Relaxed structures: Ni4Cu3In7

Hydrostatic pressure was applied to Ni4Cu3In7. The atoms and the lattice relaxed at each pressure.

Ni4Cu3In7 (P3m1), at 5 GPa, relaxed in PBEsol (GPAW) (doubtful):
{"group": "P3m1", "cell": {"a": 2.986, "c": 30.371}, "sites": [["Cu", "1b", "1/3", "2/3", 0.1487], ["Cu", "1b", "1/3", "2/3", 0.8032], ["Cu", "1c", "2/3", "1/3", 0.8599], ["In", "1b", "1/3", "2/3", 0.2678], ["In", "1b", "1/3", "2/3", 0.4539], ["In", "1b", "1/3", "2/3", 0.643], ["In", "1c", "2/3", "1/3", 0.0813], ["In", "1c", "2/3", "1/3", 0.3588], ["In", "1c", "2/3", "1/3", 0.5471], ["In", "1c", "2/3", "1/3", 0.7345], ["Ni", "1b", "1/3", "2/3", 0.0173], ["Ni", "1b", "1/3", "2/3", 0.9149], ["Ni", "1c", "2/3", "1/3", 0.2046], ["Ni", "1c", "2/3", "1/3", 0.9653]]}

Ni4Cu3In7 (P3m1), at 10 GPa, relaxed in PBEsol (GPAW) (doubtful):
{"group": "P3m1", "cell": {"a": 2.925, "c": 30.203}, "sites": [["Cu", "1b", "1/3", "2/3", 0.1507], ["Cu", "1b", "1/3", "2/3", 0.7999], ["Cu", "1c", "2/3", "1/3", 0.8573], ["In", "1b", "1/3", "2/3", 0.2713], ["In", "1b", "1/3", "2/3", 0.4545], ["In", "1b", "1/3", "2/3", 0.6404], ["In", "1c", "2/3", "1/3", 0.083], ["In", "1c", "2/3", "1/3", 0.3614], ["In", "1c", "2/3", "1/3", 0.5464], ["In", "1c", "2/3", "1/3", 0.7309], ["Ni", "1b", "1/3", "2/3", 0.0183], ["Ni", "1b", "1/3", "2/3", 0.9132], ["Ni", "1c", "2/3", "1/3", 0.2075], ["Ni", "1c", "2/3", "1/3", 0.9651]]}

Ni4Cu3In7 (P3m1), at 20 GPa, relaxed in PBEsol (GPAW) (doubtful):
{"group": "P3m1", "cell": {"a": 2.847, "c": 29.78}, "sites": [["Cu", "1b", "1/3", "2/3", 0.1529], ["Cu", "1b", "1/3", "2/3", 0.7962], ["Cu", "1c", "2/3", "1/3", 0.8543], ["In", "1b", "1/3", "2/3", 0.2753], ["In", "1b", "1/3", "2/3", 0.4555], ["In", "1b", "1/3", "2/3", 0.6377], ["In", "1c", "2/3", "1/3", 0.0849], ["In", "1c", "2/3", "1/3", 0.3641], ["In", "1c", "2/3", "1/3", 0.5458], ["In", "1c", "2/3", "1/3", 0.727], ["Ni", "1b", "1/3", "2/3", 0.0195], ["Ni", "1b", "1/3", "2/3", 0.9112], ["Ni", "1c", "2/3", "1/3", 0.2107], ["Ni", "1c", "2/3", "1/3", 0.9647]]}
